Relaxed structures: HfTeSe4

In HfTeSe4, a fraction x of the Se atoms was replaced by S. Every composition used one cell of 12 atoms with 8 of these sites, and the atoms and the lattice relaxed.

HfTeSe4 (started in C2/m), relaxed in LDA (VASP):
{"group": "P-1", "cell": {"a": 3.773, "b": 6.721, "c": 7.001, "alpha": 118.15, "beta": 105.6, "gamma": 90.01}, "sites": [["Hf", "1a", 0, 0, 0], ["Se", "2i", 0.1369, 0.8194, 0.2745], ["Se", "2i", 0.3698, 0.7129, 0.7392], ["Te", "1e", 0.5, 0.5, 0]]}

HfTeSe4 (started in C2/m), relaxed in HSE06+D3(BJ) (our DFT code):
{"group": "P-1", "cell": {"a": 3.779, "b": 6.702, "c": 7.016, "alpha": 62.02, "beta": 74.39, "gamma": 90.0}, "sites": [["Hf", "1a", 0, 0, 0], ["Se", "2i", 0.1354, 0.8134, 0.7291], ["Se", "2i", 0.3696, 0.7102, 0.261], ["Te", "1e", 0.5, 0.5, 0]]}

Hf2Te2Se5S3 (P1), relaxed in rVV10 (our DFT code):
12
Lattice="6.8836 -1.9467 -0.2876 3.8171 1.8914 5.8012 0.0317 -7.6747 0.0149" pbc="T T T"
Hf 0.177 -7.662 0.017
Hf 0.064 -3.842 0.031
Se 4.439 -5.789 0.873
Se 4.458 -1.943 0.906
S 7.69 -7.689 1.314
Se 7.824 -3.864 1.439
Te 5.282 -3.867 2.725
Te 5.317 -0.043 2.778
Se 2.881 -3.882 4.164
S 3.098 -0.032 4.238
S 6.162 -5.756 4.568
Se 6.302 -1.954 4.603

HfTeSe2S2 (P-1), relaxed in rVV10 (our DFT code):
{"group": "P-1", "cell": {"a": 7.114, "b": 7.168, "c": 7.641, "alpha": 104.62, "beta": 106.44, "gamma": 114.04}, "sites": [["Hf", "1a", 0, 0, 0], ["Hf", "1b", 0, 0, 0.5], ["S", "2i", 0.0372, 0.2701, 0.8228], ["S", "2i", 0.4427, 0.1983, 0.1643], ["Se", "2i", 0.0188, 0.2888, 0.3238], ["Se", "2i", 0.4619, 0.18, 0.6633], ["Te", "1e", 0.5, 0.5, 0], ["Te", "1h", 0.5, 0.5, 0.5]]}

HfTeSe2S2 (P-1), relaxed in LDA (VASP):
{"group": "P-1", "cell": {"a": 6.89, "b": 6.945, "c": 7.409, "alpha": 104.75, "beta": 106.32, "gamma": 113.79}, "sites": [["Hf", "1a", 0, 0, 0], ["Hf", "1b", 0, 0, 0.5], ["S", "2i", 0.037, 0.2741, 0.8242], ["S", "2i", 0.4454, 0.1961, 0.164], ["Se", "2i", 0.0186, 0.2914, 0.3249], ["Se", "2i", 0.4636, 0.1774, 0.6625], ["Te", "1e", 0.5, 0.5, 0], ["Te", "1h", 0.5, 0.5, 0.5]]}

HfTeSe2S2 (P-1), relaxed in HSE06+D3(BJ) (our DFT code):
{"group": "P-1", "cell": {"a": 6.897, "b": 6.958, "c": 7.428, "alpha": 104.79, "beta": 106.35, "gamma": 113.91}, "sites": [["Hf", "1a", 0, 0, 0], ["Hf", "1b", 0, 0, 0.5], ["S", "2i", 0.0389, 0.277, 0.8257], ["S", "2i", 0.448, 0.2012, 0.1655], ["Se", "2i", 0.0208, 0.2935, 0.3259], ["Se", "2i", 0.466, 0.1833, 0.6648], ["Te", "1e", 0.5, 0.5, 0], ["Te", "1h", 0.5, 0.5, 0.5]]}

Hf2Te2SeS7 (P1), relaxed in rVV10 (our DFT code):
12
Lattice="6.7156 -1.8876 -0.311 3.7111 1.8812 5.6494 0.0033 -7.5387 0.0023" pbc="T T T"
Hf 0.126 -7.528 0.01
Hf 0.032 -3.777 0.018
Se 4.27 -1.887 0.823
S 4.428 -5.656 0.895
S 7.542 -7.536 1.294
S 7.516 -3.774 1.303
Te 5.165 -3.772 2.639
Te 5.18 -0.014 2.689
S 2.915 -3.785 4.084
S 2.928 0.008 4.074
S 6.003 -1.889 4.418
S 6.048 -5.655 4.46

Hf2Te2SeS7 (P1), relaxed in HSE06+D3(BJ) (our DFT code):
12
Lattice="6.514 -1.8322 -0.3048 3.6025 1.8422 5.5081 -0.0073 -7.3552 0.0004" pbc="T T T"
Hf 0.078 -7.318 0.007
Hf 0.013 -3.7 0.011
Se 4.128 -1.828 0.833
S 4.268 -5.485 0.885
S 7.33 -7.342 1.274
S 7.29 -3.674 1.293
Te 5.009 -3.702 2.487
Te 5.063 -0.03 2.718
S 2.837 0.015 3.937
S 2.805 -3.682 3.954
S 5.871 -5.524 4.328
S 5.848 -1.813 4.292

HfTeS4 (C2/m), relaxed in r2SCAN+D3(BJ) (our DFT code):
{"group": "C2/m", "cell": {"a": 13.342, "b": 3.698, "c": 6.537, "beta": 118.7}, "sites": [["Hf", "2a", 0, 0, 0], ["S", "4i", 0.1215, 0.5, 0.2797], ["S", "4i", 0.1262, 0, 0.8046], ["Te", "2d", 0, 0.5, 0.5]]}

HfTeS4 (C2/m), relaxed in rVV10 (our DFT code):
{"group": "C2/m", "cell": {"a": 13.304, "b": 3.754, "c": 6.637, "beta": 119.35}, "sites": [["Hf", "2a", 0, 0, 0], ["S", "4i", 0.1244, 0.5, 0.2806], ["S", "4i", 0.1299, 0, 0.8104], ["Te", "2d", 0, 0.5, 0.5]]}

HfTeS4 (C2/m), relaxed in HSE06+D3(BJ) (our DFT code):
{"group": "C2/m", "cell": {"a": 12.94, "b": 3.659, "c": 6.466, "beta": 119.33}, "sites": [["Hf", "2a", 0, 0, 0], ["S", "4i", 0.126, 0.5, 0.2858], ["S", "4i", 0.1303, 0, 0.8068], ["Te", "2d", 0, 0.5, 0.5]]}
